Relaxed structures: CrSb

In CrSb, every Cr atom was replaced by Ti or Mo. Each began in the structure of CrSb, and the atoms and the lattice relaxed within its symmetry.

CrSb (P63/mmc), spin-polarized, relaxed in PBEsol (Quantum ESPRESSO):
{"group": "P6_3/mmc", "cell": {"a": 3.949, "c": 5.754}, "sites": [["Cr", "2a", 0, 0, 0], ["Sb", "2d", "1/3", "2/3", 0.75]]}

CrSb (P63/mmc), spin-polarized, relaxed in LDA (VASP):
{"group": "P6_3/mmc", "cell": {"a": 3.903, "c": 5.621}, "sites": [["Cr", "2a", 0, 0, 0], ["Sb", "2d", "1/3", "2/3", 0.75]]}

CrSb (P63/mmc), spin-polarized, relaxed in r2SCAN (VASP):
{"group": "P6_3/mmc", "cell": {"a": 4.008, "c": 6.076}, "sites": [["Cr", "2a", 0, 0, 0], ["Sb", "2d", "1/3", "2/3", 0.75]]}

TiSb (P63/mmc), unstable to distortion according to a learned potential, relaxed in PBEsol (Quantum ESPRESSO):
{"group": "P6_3/mmc", "cell": {"a": 3.982, "c": 6.206}, "sites": [["Sb", "2d", "1/3", "2/3", 0.75], ["Ti", "2a", 0, 0, 0]]}

TiSb (P63/mmc), unstable to distortion according to a learned potential, relaxed in LDA (VASP):
{"group": "P6_3/mmc", "cell": {"a": 3.95, "c": 6.167}, "sites": [["Sb", "2d", "1/3", "2/3", 0.75], ["Ti", "2a", 0, 0, 0]]}

MoSb (P63/mmc), unstable to distortion according to a learned potential, relaxed in PBEsol (Quantum ESPRESSO):
{"group": "P6_3/mmc", "cell": {"a": 4.302, "c": 5.199}, "sites": [["Mo", "2a", 0, 0, 0], ["Sb", "2d", "1/3", "2/3", 0.75]]}

MoSb (P63/mmc), unstable to distortion according to a learned potential, relaxed in LDA (VASP):
{"group": "P6_3/mmc", "cell": {"a": 4.281, "c": 5.181}, "sites": [["Mo", "2a", 0, 0, 0], ["Sb", "2d", "1/3", "2/3", 0.75]]}

MoSb (P63/mmc), unstable to distortion according to a learned potential, relaxed in r2SCAN (VASP):
{"group": "P6_3/mmc", "cell": {"a": 4.34, "c": 5.238}, "sites": [["Mo", "2a", 0, 0, 0], ["Sb", "2d", "1/3", "2/3", 0.75]]}

MoSb (P63/mmc), held on the lattice of CrSb, spin-polarized, relaxed in PBEsol (Quantum ESPRESSO):
{"group": "P6_3/mmc", "cell": {"a": 3.949, "c": 5.753}, "sites": [["Mo", "2a", 0, 0, 0], ["Sb", "2d", "1/3", "2/3", 0.75]]}

MoSb (P63/mmc), held on the lattice of CrSb, spin-polarized, relaxed in LDA (VASP):
{"group": "P6_3/mmc", "cell": {"a": 3.903, "c": 5.621}, "sites": [["Mo", "2a", 0, 0, 0], ["Sb", "2d", "1/3", "2/3", 0.75]]}

MoSb (P63/mmc), held on the lattice of CrSb, spin-polarized, relaxed in r2SCAN (VASP) (doubtful):
{"group": "P6_3/mmc", "cell": {"a": 4.009, "c": 6.076}, "sites": [["Mo", "2a", 0, 0, 0], ["Sb", "2d", "1/3", "2/3", 0.75]]}
